Relaxed structures: AgCu19

In AgCu19, one Cu atom in 38 (site 9 of 10) was replaced by Li or Ni. All runs used one cell of 40 atoms, in which the atoms and the lattice relaxed.

AgCu19 (P-1), relaxed in r2SCAN:
{"group": "P-1", "cell": {"a": 4.411, "b": 5.712, "c": 9.885, "alpha": 106.74, "beta": 94.16, "gamma": 97.52}, "sites": [["Ag", "1h", 0.5, 0.5, 0.5], ["Cu", "1a", 0, 0, 0], ["Cu", "2i", 0.0001, 0.3971, 0.6072], ["Cu", "2i", 0.0036, 0.7986, 0.196], ["Cu", "2i", 0.2384, 0.8559, 0.6541], ["Cu", "2i", 0.2485, 0.6508, 0.8516], ["Cu", "2i", 0.2489, 0.0395, 0.4483], ["Cu", "2i", 0.2506, 0.45, 0.0489], ["Cu", "2i", 0.251, 0.2439, 0.2431], ["Cu", "2i", 0.4969, 0.2965, 0.707], ["Cu", "2i", 0.4972, 0.1003, 0.9024]]}

AgCu19 (P-1), relaxed in PBEsol:
{"group": "P-1", "cell": {"a": 4.394, "b": 5.688, "c": 9.842, "alpha": 106.74, "beta": 94.15, "gamma": 97.5}, "sites": [["Ag", "1h", 0.5, 0.5, 0.5], ["Cu", "1a", 0, 0, 0], ["Cu", "2i", 0, 0.3972, 0.6067], ["Cu", "2i", 0.0034, 0.7987, 0.1962], ["Cu", "2i", 0.2391, 0.8556, 0.6539], ["Cu", "2i", 0.2486, 0.6507, 0.8515], ["Cu", "2i", 0.2489, 0.0401, 0.4484], ["Cu", "2i", 0.2505, 0.45, 0.049], ["Cu", "2i", 0.2509, 0.2443, 0.2435], ["Cu", "2i", 0.4971, 0.2967, 0.7066], ["Cu", "2i", 0.4974, 0.1003, 0.9023]]}

AgCu19 (P-1), relaxed in HSEsol:
{"group": "P-1", "cell": {"a": 4.419, "b": 5.69, "c": 9.907, "alpha": 106.47, "beta": 94.33, "gamma": 97.33}, "sites": [["Ag", "1h", 0.5, 0.5, 0.5], ["Cu", "1a", 0, 0, 0], ["Cu", "2i", 0.0007, 0.3974, 0.6065], ["Cu", "2i", 0.0029, 0.7985, 0.1962], ["Cu", "2i", 0.2395, 0.8557, 0.6539], ["Cu", "2i", 0.2484, 0.651, 0.8516], ["Cu", "2i", 0.2489, 0.0401, 0.4483], ["Cu", "2i", 0.2506, 0.45, 0.049], ["Cu", "2i", 0.2513, 0.2443, 0.2437], ["Cu", "2i", 0.4975, 0.1005, 0.9024], ["Cu", "2i", 0.4975, 0.2971, 0.7066]]}

AgCu19 (P-1), relaxed in HSE06:
{"group": "P-1", "cell": {"a": 4.485, "b": 5.763, "c": 10.054, "alpha": 106.36, "beta": 94.37, "gamma": 97.22}, "sites": [["Ag", "1h", 0.5, 0.5, 0.5], ["Cu", "1a", 0, 0, 0], ["Cu", "2i", 0.001, 0.3976, 0.6067], ["Cu", "2i", 0.0027, 0.7984, 0.1961], ["Cu", "2i", 0.2395, 0.8559, 0.654], ["Cu", "2i", 0.2485, 0.6511, 0.8516], ["Cu", "2i", 0.2488, 0.0398, 0.4483], ["Cu", "2i", 0.2506, 0.4499, 0.049], ["Cu", "2i", 0.2512, 0.2441, 0.2437], ["Cu", "2i", 0.4976, 0.1005, 0.9024], ["Cu", "2i", 0.4978, 0.2972, 0.7067]]}

Li substituting for Cu (site 9 of 10) in AgCu19 (P-1), 1 in 38, relaxed in r2SCAN:
40
Lattice="-3.6944 -5.6445 0.0088 5.1316 -5.6913 0.0068 -1.4553 2.7179 9.4034" pbc="T T T"
Cu -3.681 -5.653 0.011
Cu 0.712 -5.662 0.012
Cu 2.17 -8.943 0.467
Cu 1.457 -3.254 0.471
Cu -1.473 -6.516 0.935
Cu 2.937 -6.543 0.931
Cu -0.742 -4.119 1.397
Cu 3.679 -4.141 1.413
Cu 0.739 -7.388 1.858
Cu 0.008 -1.714 1.853
Cu -2.939 -4.984 2.296
Cu 1.478 -5.006 2.279
Cu 2.219 -2.555 2.762
Cu -2.198 -2.539 2.764
Cu -0.689 -5.866 3.264
Cu 3.72 -5.888 3.261
Cu 0.714 -9.074 3.722
Cu -0.003 -3.413 3.688
Cu 1.456 -6.772 4.227
Cu 0.74 -1.105 4.218
Ag -2.212 -4.293 4.708
Ag 2.195 -4.322 4.705
Cu -0.764 -7.516 5.217
Cu -1.479 -1.844 5.191
Cu -0.016 -5.209 5.717
Cu -0.724 0.455 5.701
Cu 0.668 -2.754 6.144
Cu -3.735 -2.731 6.163
Cu -2.235 -6.056 6.656
Cu 2.175 -6.08 6.651
Cu -1.476 -3.603 7.13
Cu 2.932 -3.646 7.119
Cu -0.028 -6.904 7.568
Cu -0.766 -1.223 7.561
Cu -3.682 -4.486 8.018
Cu 0.716 -4.508 8.014
Cu -2.955 -2.082 8.492
Li 1.456 -2.105 8.493
Cu -2.211 0.329 8.946
Cu -1.478 -5.34 8.958

Li substituting for Cu (site 9 of 10) in AgCu19 (P-1), 1 in 38, relaxed in PBEsol:
40
Lattice="-3.6816 -5.6224 0.007 5.111 -5.6673 0.0085 -1.4455 2.7072 9.3598" pbc="T T T"
Cu -3.669 -5.63 0.009
Cu 0.709 -5.639 0.012
Cu 2.161 -8.906 0.466
Cu 1.452 -3.242 0.469
Cu -1.469 -6.491 0.931
Cu 2.924 -6.516 0.928
Cu -0.74 -4.102 1.391
Cu 3.664 -4.124 1.407
Cu 0.007 -1.707 1.846
Cu 0.734 -7.358 1.851
Cu -2.93 -4.964 2.287
Cu 1.471 -4.985 2.273
Cu -2.19 -2.531 2.754
Cu 2.21 -2.547 2.753
Cu 3.702 -5.862 3.249
Cu -0.69 -5.841 3.251
Cu 0.711 -9.039 3.708
Cu -0.003 -3.401 3.677
Cu 1.451 -6.741 4.208
Cu 0.738 -1.097 4.2
Ag -2.203 -4.276 4.686
Ag 2.187 -4.304 4.685
Cu -0.76 -7.489 5.191
Cu -1.471 -1.841 5.166
Cu -0.015 -5.186 5.686
Cu -0.72 0.456 5.671
Cu -3.716 -2.721 6.131
Cu 0.672 -2.744 6.115
Cu 2.169 -6.052 6.618
Cu -2.225 -6.03 6.621
Cu -1.468 -3.589 7.093
Cu 2.922 -3.629 7.084
Cu -0.026 -6.875 7.531
Cu -0.758 -1.218 7.524
Cu -3.666 -4.468 7.979
Cu 0.717 -4.488 7.976
Cu -2.94 -2.073 8.451
Li 1.454 -2.096 8.453
Cu -1.471 -5.319 8.915
Cu -2.198 0.328 8.903

Li substituting for Cu (site 9 of 10) in AgCu19 (P-1), 1 in 38, relaxed in HSE06:
40
Lattice="-3.7694 -5.7118 0.0018 5.2021 -5.7371 -0.0087 -1.4815 2.7601 9.5843" pbc="T T T"
Cu -3.753 -5.72 0.005
Cu 0.708 -5.718 0.002
Cu 2.185 -9.028 0.458
Cu 1.472 -3.283 0.474
Cu -1.514 -6.588 0.943
Cu 2.967 -6.602 0.935
Cu -0.766 -4.161 1.416
Cu 3.73 -4.172 1.429
Cu 0.729 -7.459 1.879
Cu -0.004 -1.727 1.887
Cu 1.487 -5.05 2.318
Cu -3.001 -5.038 2.337
Cu -2.245 -2.57 2.817
Cu 2.243 -2.576 2.809
Cu -0.724 -5.923 3.316
Cu 3.759 -5.932 3.308
Cu 0.696 -9.161 3.778
Cu -0.019 -3.445 3.755
Cu 1.458 -6.827 4.291
Cu 0.744 -1.104 4.294
Ag 2.216 -4.352 4.783
Ag -2.264 -4.333 4.788
Cu -0.799 -7.587 5.298
Cu -1.514 -1.86 5.285
Cu -0.033 -5.249 5.807
Cu -0.735 0.47 5.801
Cu 0.669 -2.77 6.249
Cu -3.804 -2.756 6.273
Cu -2.29 -6.107 6.766
Cu 2.191 -6.119 6.757
Cu 2.965 -3.664 7.235
Cu -1.518 -3.631 7.25
Cu -0.048 -6.96 7.693
Cu -0.787 -1.222 7.697
Cu -3.762 -4.526 8.162
Cu 0.707 -4.538 8.153
Cu -3.016 -2.094 8.648
Li 1.468 -2.107 8.644
Cu -1.524 -5.38 9.114
Cu -2.255 0.345 9.114

Ni substituting for Cu (site 9 of 10) in AgCu19 (P-1), 1 in 38, relaxed in r2SCAN:
40
Lattice="-3.6922 -5.6291 0.0158 5.1246 -5.6732 0.0027 -1.4648 2.7057 9.4038" pbc="T T T"
Cu 2.181 -8.906 0.472
Cu 1.469 -3.267 0.457
Cu -1.476 -6.494 0.928
Cu 2.933 -6.509 0.917
Cu -0.737 -4.111 1.404
Cu 3.665 -4.135 1.385
Cu 0.016 -1.716 1.842
Cu 0.73 -7.367 1.852
Cu -2.942 -4.972 2.299
Cu 1.467 -4.996 2.295
Cu 2.211 -2.552 2.755
Cu -2.197 -2.527 2.762
Cu -0.697 -5.85 3.265
Cu 3.711 -5.872 3.258
Cu 0.703 -9.054 3.705
Cu -0.012 -3.401 3.704
Cu 1.45 -6.756 4.228
Cu 0.734 -1.105 4.218
Ag -2.223 -4.289 4.716
Ag 2.188 -4.308 4.71
Cu -0.766 -7.491 5.204
Cu -1.48 -1.843 5.197
Cu -0.022 -5.194 5.726
Cu -0.739 0.457 5.717
Cu -3.747 -2.723 6.164
Cu 0.669 -2.743 6.171
Cu -2.244 -6.053 6.673
Cu 2.166 -6.07 6.662
Cu -1.502 -3.604 7.129
Cu 2.901 -3.615 7.128
Cu -0.056 -6.88 7.582
Cu -0.752 -1.235 7.572
Cu -3.704 -4.462 8.025
Cu 0.711 -4.477 8.021
Cu -2.964 -2.08 8.498
Ni 1.445 -2.101 8.49
Cu -2.208 0.311 8.948
Cu -1.498 -5.348 8.956
Cu 3.649 -2.962 9.402
Cu -0.737 -2.946 9.408

Ni substituting for Cu (site 9 of 10) in AgCu19 (P-1), 1 in 38, relaxed in PBEsol:
40
Lattice="-3.6768 -5.6086 0.0147 5.1059 -5.6544 0.0043 -1.4569 2.6964 9.3597" pbc="T T T"
Cu 2.174 -8.876 0.472
Cu 1.464 -3.255 0.456
Cu -1.47 -6.471 0.925
Cu 2.922 -6.488 0.915
Cu -0.733 -4.096 1.398
Cu 3.652 -4.121 1.381
Cu 0.728 -7.341 1.846
Cu 0.015 -1.711 1.837
Cu -2.93 -4.954 2.291
Cu 1.462 -4.978 2.289
Cu 2.203 -2.546 2.747
Cu -2.188 -2.52 2.753
Cu 3.696 -5.851 3.247
Cu -0.696 -5.828 3.252
Cu 0.704 -9.025 3.693
Cu -0.009 -3.391 3.691
Cu 1.447 -6.729 4.209
Cu 0.732 -1.098 4.199
Ag -2.212 -4.273 4.694
Ag 2.181 -4.294 4.689
Cu -0.76 -7.468 5.179
Cu -1.472 -1.839 5.172
Cu -0.019 -5.174 5.694
Cu -0.735 0.457 5.685
Cu -3.727 -2.714 6.132
Cu 0.672 -2.735 6.139
Cu -2.231 -6.029 6.637
Cu 2.161 -6.046 6.628
Cu -1.492 -3.592 7.092
Cu 2.894 -3.604 7.092
Cu -0.051 -6.856 7.544
Cu -0.746 -1.23 7.534
Cu 0.712 -4.462 7.983
Cu -3.686 -4.446 7.986
Ni 1.443 -2.094 8.45
Cu -2.949 -2.072 8.456
Cu -1.488 -5.329 8.913
Cu -2.196 0.31 8.906
Cu 3.639 -2.953 9.36
Cu -0.731 -2.936 9.364

Ni substituting for Cu (site 9 of 10) in AgCu19 (P-1), 1 in 38, relaxed in HSEsol:
40
Lattice="-3.6946 -5.6267 0.013 5.125 -5.6689 -0.0059 -1.4708 2.7126 9.4125" pbc="T T T"
Cu 2.182 -8.899 0.463
Cu 1.472 -3.269 0.451
Cu -1.478 -6.491 0.924
Cu 2.933 -6.501 0.908
Cu -0.736 -4.109 1.4
Cu 3.666 -4.131 1.375
Cu 0.727 -7.36 1.846
Cu 0.014 -1.714 1.842
Cu -2.944 -4.967 2.301
Cu 1.468 -4.992 2.296
Cu 2.208 -2.553 2.755
Cu -2.2 -2.527 2.766
Cu 3.705 -5.863 3.255
Cu -0.705 -5.843 3.264
Cu 0.698 -9.047 3.703
Cu -0.016 -3.399 3.709
Cu 1.447 -6.743 4.224
Cu 0.731 -1.097 4.218
Ag -2.229 -4.284 4.717
Ag 2.184 -4.3 4.709
Cu -0.773 -7.486 5.2
Cu -1.485 -1.843 5.199
Cu -0.027 -5.183 5.719
Cu -0.744 0.464 5.717
Cu -3.75 -2.718 6.166
Cu 0.669 -2.737 6.173
Cu 2.161 -6.055 6.656
Cu -2.251 -6.043 6.672
Cu -1.511 -3.597 7.127
Cu 2.892 -3.601 7.125
Cu -0.065 -6.868 7.58
Cu -0.753 -1.23 7.575
Cu -3.714 -4.453 8.029
Cu 0.705 -4.462 8.022
Cu -2.971 -2.071 8.501
Ni 1.439 -2.091 8.491
Cu -1.507 -5.34 8.955
Cu -2.214 0.32 8.954
Cu -0.74 -2.937 9.409
Cu 3.641 -2.948 9.401

Ni substituting for Cu (site 9 of 10) in AgCu19 (P-1), 1 in 38, relaxed in HSE06:
40
Lattice="-3.7438 -5.7092 0.0135 5.1964 -5.7542 -0.0076 -1.4937 2.754 9.5483" pbc="T T T"
Cu 2.214 -9.031 0.468
Cu 1.494 -3.318 0.456
Cu -1.497 -6.586 0.937
Cu 2.974 -6.597 0.919
Cu -0.746 -4.169 1.421
Cu 3.716 -4.193 1.392
Cu 0.738 -7.469 1.871
Cu 0.014 -1.739 1.868
Cu 1.488 -5.066 2.328
Cu -2.985 -5.04 2.334
Cu -2.23 -2.563 2.805
Cu 2.238 -2.591 2.794
Cu 3.756 -5.951 3.3
Cu -0.715 -5.929 3.31
Cu 0.709 -9.181 3.754
Cu -0.017 -3.449 3.761
Cu 1.467 -6.843 4.283
Cu 0.74 -1.114 4.278
Ag 2.214 -4.363 4.776
Ag -2.259 -4.347 4.786
Cu -0.783 -7.596 5.274
Cu -1.506 -1.869 5.274
Cu -0.028 -5.26 5.802
Cu -0.756 0.471 5.801
Cu -3.802 -2.757 6.255
Cu 0.678 -2.777 6.263
Cu -2.282 -6.133 6.769
Cu 2.19 -6.146 6.751
Cu 2.931 -3.653 7.228
Cu -1.532 -3.65 7.23
Cu -0.067 -6.97 7.688
Cu -0.764 -1.248 7.684
Cu -3.765 -4.517 8.145
Cu 0.715 -4.527 8.137
Cu -3.013 -2.1 8.624
Ni 1.458 -2.122 8.613
Cu -1.528 -5.419 9.084
Cu -2.246 0.325 9.083
Cu -0.75 -2.979 9.544
Cu 3.689 -2.991 9.535
